ScSn3Si4 (Pm-3m)

ScSn3Si4 was derived from ZrAs (Fm-3m) by replacing 75% of the Zr by Sn in an ordered pattern, then replacing Zr by Sc, then replacing As by Si.

PBE: plane-wave DFT (VASP), gave the structure
MACE-MPA-0: machine-learned potential, relaxed for itself

Computing times, on virtual CPUs of a shared server
Method | k-points | One run
PBE (VASP) | 7×7×7 | 97 s on 1 CPU
r2SCAN (VASP) | 7×7×7 | 2.7 min on 1 CPU
MACE-MPA-0 | n/a | under 1 s on 1 CPU
One run is the wall time to compute the 8-atom cell from scratch, at fixed geometry with those k-points, plus any analysis of its bands, orbitals and charges, which differs between methods.

The density of states is a broadened average over interpolated bands, and can be 20% or more from the value at the Fermi level itself. PBE: This metal's shear constants change too much with the k-mesh or smearing to give.

The crystal is cubic (Pm-3m). Its primitive cell in POSCAR format:
ScSn3Si4
1.0
0 5.6304 0
0 0 5.6304
5.6304 0 0
Si Sn Sc
4 3 1
Direct
0 0 0
0 0.5 0.5
0.5 0 0.5
0.5 0.5 0
0.5 0.5 0.5
0.5 0 0
0 0.5 0
0 0 0.5

At 0 K, PBE finds it unstable, with imaginary vibration at the zone centre (down to 71i cm⁻¹). In PBE it is unstable against its elements.

Property | PBE | MACE-MPA-0
Formation energy (eV/atom) | 0.226 | 0.205
Volume per atom (Å³) | 22.31 | 21.90
Bulk modulus (GPa) | 67 | 66
Density of states at E_F (states/eV per atom) | 0.61 | n/a
Highest phonon at Γ (cm⁻¹) | 277 | 255

It has no band gap in PBE.